Computed properties of Ta2NbC3 (C2/c)

This crystal was built from Ta2NbC3 (Immm; itself made from TaC by substitution) by rearranging the Nb and Ta atoms into a pattern of space group C2/c.

The geometry is from PBE (GPAW, 500 eV cutoff) under symmetry constraints. Values from the machine-learned potential PET-OMat-S follow a separate relaxation.

Computing times, on virtual CPUs of a shared server
Method | k-points | One run
PBE (GPAW) | 7×8×8 | 3.5 min on 8 CPUs
PET-OMat-S | n/a | under 1 s on 1 CPU
One run is the wall time to compute the 12-atom cell from scratch, at fixed geometry with those k-points, plus any analysis of its bands, orbitals and charges, which differs between methods.

The density of states is a broadened average over interpolated bands, and can be 20% or more from the value at the Fermi level itself. The formation energy's elemental references include diamond-cubic C.

Property | PBE | PET-OMat-S
Formation energy (eV/atom) | −0.654 | −0.605
Volume per atom (Å³) | 11.22 | 11.30
Bulk modulus (GPa) | n/a | 306
Density of states within 0.4 eV of E_F (states/eV per atom) | 0.34 | n/a

It has no band gap in PBE, and the states at the Fermi level are mainly Ta d and Nb d.

At 0 K, PET-OMat-S finds no imaginary vibration at the zone centre.

The crystal is monoclinic (C2/c). Its primitive cell in extended XYZ format, in Å:
12
Lattice="-3.1677 -4.4754 0.0015 -3.1681 4.4756 0.0015 1.5818 -2.2378 -4.7487" pbc="T T T"
C -3.176 -2.226 -1.613
C -3.161 2.226 -1.613
C -1.592 0.012 -0.01
C -4.744 -0.012 -0.008
C -1.585 -4.475 -3.186
C -1.585 0 -3.186
Nb -1.584 -2.238 -0.037
Nb -0.001 0 -1.588
Ta -1.584 2.238 -0.023
Ta -3.169 0 -1.6
Ta -1.586 2.238 -3.19
Ta -1.585 -2.238 -3.182